Relaxed structures: K

In pure K, a fraction x of the K atoms was replaced by Li. Every composition used one cell of 4 atoms, and the atoms and the lattice relaxed.

K3Li (Fm-3m), relaxed in PBEsol (GPAW):
{"group": "Fm-3m", "cell": {"a": 9.586}, "sites": [["K", "4b", 0, 0, 0.5], ["K", "8c", 0.25, 0.25, 0.25], ["Li", "4a", 0, 0, 0]]}

K3Li (Fm-3m), relaxed in r2SCAN (VASP):
{"group": "Fm-3m", "cell": {"a": 9.822}, "sites": [["K", "4b", 0, 0, 0.5], ["K", "8c", 0.25, 0.25, 0.25], ["Li", "4a", 0, 0, 0]]}

KLi (Pm-3m), relaxed in PBEsol (GPAW):
{"group": "Pm-3m", "cell": {"a": 4.456}, "sites": [["K", "1b", 0.5, 0.5, 0.5], ["Li", "1a", 0, 0, 0]]}

KLi (Pm-3m), relaxed in r2SCAN (VASP):
{"group": "Pm-3m", "cell": {"a": 4.548}, "sites": [["K", "1b", 0.5, 0.5, 0.5], ["Li", "1a", 0, 0, 0]]}

KLi3 (Fm-3m), unstable to distortion according to a learned potential, relaxed in PBEsol (GPAW):
{"group": "Fm-3m", "cell": {"a": 7.997}, "sites": [["K", "4b", 0, 0, 0.5], ["Li", "4a", 0, 0, 0], ["Li", "8c", 0.25, 0.25, 0.25]]}

KLi3 (Fm-3m), unstable to distortion according to a learned potential, relaxed in r2SCAN (VASP):
{"group": "Fm-3m", "cell": {"a": 8.086}, "sites": [["K", "4b", 0, 0, 0.5], ["Li", "4a", 0, 0, 0], ["Li", "8c", 0.25, 0.25, 0.25]]}
